Relaxed structures: La2Pt3Zn2

One point defect at a time was put into La2Pt3Zn2: La vacancy (12-fold site); La interstitial. The perfect cell has 28 atoms. Its lattice was held, and the atoms relaxed.

La2Pt3Zn2 (P21/m), relaxed in PBEsol:
{"group": "P2_1/m", "cell": {"a": 4.126, "b": 7.364, "c": 9.614, "beta": 102.39}, "sites": [["La", "2e", 0.0634, 0.25, 0.1257], ["La", "2e", 0.1543, 0.75, 0.307], ["Pt", "2e", 0.2252, 0.25, 0.45], ["Pt", "4f", 0.4336, 0.0583, 0.8681], ["Zn", "4f", 0.3048, 0.5558, 0.6103]]}

A neutral La vacancy (12-fold site) in La2Pt3Zn2 (P21/m), 28-atom cell, relaxed in PBEsol:
27
Lattice="8.2515 0 0 4.1258 0 -7.3636 2.0629 9.3899 0" pbc="T T T"
Zn 7.986 5.769 -7.062
Zn 12.642 5.751 -7.064
Pt 6.191 1.264 -6.954
Pt 10.304 1.184 -6.907
Pt 10.315 5.227 -5.782
La 10.312 8.217 -5.561
La 4.123 2.935 -5.523
La 8.249 2.935 -5.522
La 6.186 8.217 -5.484
Pt 6.189 5.227 -5.263
Pt 6.178 1.184 -4.138
Pt 10.317 1.264 -4.091
Zn 3.861 5.769 -3.983
Zn 8.516 5.751 -3.982
Zn 10.312 3.754 -3.298
Zn 6.192 3.545 -3.198
Pt 8.283 8.129 -3.184
Pt 4.112 8.164 -3.198
La 4.118 1.13 -1.841
La 8.254 1.067 -1.841
Pt 4.1 4.225 -1.841
Pt 8.278 4.217 -1.841
La 6.185 6.443 -1.841
Zn 6.192 3.545 -0.484
Pt 8.283 8.129 -0.498
Pt 4.112 8.164 -0.484
Zn 2.061 3.754 -0.384

A neutral La interstitial in La2Pt3Zn2 (P21/m), 28-atom cell, relaxed in PBEsol:
29
Lattice="8.2515 0 0 4.1258 0 -7.3636 2.0629 9.3899 0" pbc="T T T"
Pt 10.264 1.203 -6.851
Zn 8.262 5.766 -6.898
Zn 12.395 5.807 -6.897
Pt 6.262 1.205 -6.822
La 10.347 8.182 -6.109
La 6.171 8.315 -5.929
Pt 6.211 5.19 -5.475
La 4.12 2.948 -5.363
La 8.264 2.882 -5.445
Pt 10.315 5.243 -5.447
Pt 6.166 1.261 -4.09
Pt 10.296 1.255 -4.087
Zn 4.138 5.711 -4.095
Zn 8.263 5.678 -4.034
Pt 7.644 8.043 -3.526
Pt 4.62 8.068 -3.51
Zn 6.249 3.648 -3.212
Zn 10.265 3.62 -3.208
La 10.235 8.871 -3.184
La 4.126 1.095 -1.886
Pt 4.129 4.11 -1.824
La 10.394 6.258 -1.77
La 6.142 6.351 -1.792
Pt 8.262 4.323 -1.7
La 8.283 1.662 -1.366
Pt 8.312 8.2 -0.766
Pt 4.066 8.208 -0.731
Zn 6.133 3.689 -0.259
Zn 2.141 3.665 -0.246
